Relaxed structures: NaAuBaSe2

In NaAuBaSe2, a fraction x of the Se atoms was replaced by Te. Every composition used one cell of 10 atoms with 4 of these sites, and the atoms and the lattice relaxed.

NaAuBaSe2 (P2/c), relaxed in optPBE-vdW (VASP):
{"group": "P2/c", "cell": {"a": 7.43, "b": 5.103, "c": 8.318, "beta": 104.09}, "sites": [["Au", "2a", 0, 0, 0], ["Ba", "2f", 0.5, 0.1977, 0.25], ["Na", "2e", 0, 0.4616, 0.75], ["Se", "4g", 0.2703, 0.2955, 0.5379]]}

Na2Au2Ba2TeSe3 (P1), relaxed in PBEsol (our DFT code):
10
Lattice="7.3762 -0.0024 -0.2555 -0.0011 5.0555 0.0201 -1.84 0.0324 8.2023" pbc="T T T"
Se 1.978 3.574 0.217
Na 6.879 2.874 1.744
Ba 3.286 0.986 1.871
Se 4.395 3.526 3.617
Au 6.291 5 3.929
Te 0.96 1.494 4.33
Na 5.968 2.407 5.92
Ba 2.43 4.048 6.142
Se 3.694 1.49 7.745
Au -1.749 0.042 8.164

NaAuBaTeSe (P2), relaxed in PBEsol (our DFT code):
{"group": "P2", "cell": {"a": 7.513, "b": 5.117, "c": 8.591, "beta": 106.07}, "sites": [["Au", "2e", 0.0327, 0.986, 0.7355], ["Ba", "1c", 0.5, 0.1889, 0], ["Ba", "1d", 0.5, 0.7899, 0.5], ["Na", "1a", 0, 0.6169, 0], ["Na", "1b", 0, 0.4763, 0.5], ["Se", "2e", 0.2966, 0.6952, 0.7813], ["Te", "2e", 0.2471, 0.2829, 0.2762]]}

NaAuBaTeSe (P2), relaxed in optPBE-vdW (VASP):
{"group": "P2", "cell": {"a": 7.722, "b": 5.212, "c": 8.66, "beta": 105.85}, "sites": [["Au", "2e", 0.0315, 0.9876, 0.7387], ["Ba", "1c", 0.5, 0.1866, 0], ["Ba", "1d", 0.5, 0.7911, 0.5], ["Na", "1a", 0, 0.6102, 0], ["Na", "1b", 0, 0.4782, 0.5], ["Se", "2e", 0.2934, 0.6955, 0.7808], ["Te", "2e", 0.2473, 0.2839, 0.2762]]}

Na2Au2Ba2Te3Se (P1), relaxed in PBEsol (our DFT code):
10
Lattice="7.5847 -0.0088 -0.3322 -0.0048 5.164 0.0452 -1.965 0.074 8.5316" pbc="T T T"
Se 2.088 3.604 0.172
Ba 3.154 0.984 1.847
Na 7.077 3.086 1.857
Te 4.484 3.596 3.774
Au 6.489 0.04 3.997
Te 0.979 1.581 4.46
Ba 2.28 4.185 6.335
Na -1.416 2.426 6.472
Te 3.757 1.542 8.096
Au -1.799 5.139 8.481

NaAuBaTe2 (P2/c), relaxed in PBEsol (our DFT code):
{"group": "P2/c", "cell": {"a": 7.668, "b": 5.231, "c": 8.931, "beta": 105.41}, "sites": [["Au", "2a", 0, 0, 0], ["Ba", "2f", 0.5, 0.1892, 0.25], ["Na", "2e", 0, 0.4248, 0.75], ["Te", "4g", 0.2725, 0.3031, 0.5284]]}

NaAuBaTe2 (P2/c), relaxed in optPBE-vdW (VASP):
{"group": "P2/c", "cell": {"a": 7.918, "b": 5.344, "c": 8.962, "beta": 105.54}, "sites": [["Au", "2a", 0, 0, 0], ["Ba", "2f", 0.5, 0.1906, 0.25], ["Na", "2e", 0, 0.4259, 0.75], ["Te", "4g", 0.2703, 0.3004, 0.528]]}
